Relaxed structures: Al2PAs

In Al2PAs, one Al atom in 24 (site 2 of 5) was replaced by Be, Ge or Sn. All runs used one cell of 48 atoms, in which the atoms and the lattice relaxed.

Al2PAs (P-3m1), relaxed in PBE (VASP):
{"group": "P-3m1", "cell": {"a": 3.692, "c": 23.559}, "sites": [["Al", "1a", 0, 0, 0], ["Al", "1b", 0, 0, 0.5], ["Al", "2c", 0, 0, 0.1207], ["Al", "2c", 0, 0, 0.2416], ["Al", "2c", 0, 0, 0.3704], ["As", "2d", "1/3", "2/3", 0.3069], ["As", "2d", "1/3", "2/3", 0.5644], ["P", "2d", "1/3", "2/3", 0.0606], ["P", "2d", "1/3", "2/3", 0.8181]]}

Be substituting for Al (site 2 of 5) in Al2PAs (P-3m1), 1 in 24, relaxed in PBE (VASP):
{"group": "P-31m", "cell": {"a": 6.375, "c": 23.517}, "sites": [["Al", "1b", 0, 0, 0.5], ["Al", "2c", "1/3", "2/3", 0], ["Al", "2d", "1/3", "2/3", 0.5], ["Al", "2e", 0, 0, 0.1142], ["Al", "2e", 0, 0, 0.2373], ["Al", "2e", 0, 0, 0.3688], ["Al", "4h", "1/3", "2/3", 0.118], ["Al", "4h", "1/3", "2/3", 0.2388], ["Al", "4h", "1/3", "2/3", 0.3689], ["As", "6k", 0, 0.3328, 0.3053], ["As", "6k", 0, 0.3333, 0.565], ["Be", "1a", 0, 0, 0], ["P", "6k", 0, 0.3296, 0.0582], ["P", "6k", 0, 0.3329, 0.8202]]}

Ge substituting for Al (site 2 of 5) in Al2PAs (P-3m1), 1 in 24, relaxed in PBE (VASP):
{"group": "P-31m", "cell": {"a": 6.403, "c": 23.654}, "sites": [["Al", "1b", 0, 0, 0.5], ["Al", "2c", "1/3", "2/3", 0], ["Al", "2d", "1/3", "2/3", 0.5], ["Al", "2e", 0, 0, 0.1217], ["Al", "2e", 0, 0, 0.2425], ["Al", "2e", 0, 0, 0.3708], ["Al", "4h", "1/3", "2/3", 0.1222], ["Al", "4h", "1/3", "2/3", 0.2426], ["Al", "4h", "1/3", "2/3", 0.371], ["As", "6k", 0, 0.3329, 0.5642], ["As", "6k", 0, 0.3333, 0.3077], ["Ge", "1a", 0, 0, 0], ["P", "6k", 0, 0.3328, 0.8163], ["P", "6k", 0, 0.3374, 0.0629]]}

Sn substituting for Al (site 2 of 5) in Al2PAs (P-3m1), 1 in 24, relaxed in PBE (VASP):
{"group": "P-31m", "cell": {"a": 6.423, "c": 23.728}, "sites": [["Al", "1b", 0, 0, 0.5], ["Al", "2c", "1/3", "2/3", 0], ["Al", "2d", "1/3", "2/3", 0.5], ["Al", "2e", 0, 0, 0.1258], ["Al", "2e", 0, 0, 0.2454], ["Al", "2e", 0, 0, 0.3722], ["Al", "4h", "1/3", "2/3", 0.1245], ["Al", "4h", "1/3", "2/3", 0.2447], ["Al", "4h", "1/3", "2/3", 0.3722], ["As", "6k", 0, 0.3331, 0.5637], ["As", "6k", 0, 0.3337, 0.309], ["P", "6k", 0, 0.3328, 0.8147], ["P", "6k", 0, 0.3447, 0.065], ["Sn", "1a", 0, 0, 0]]}
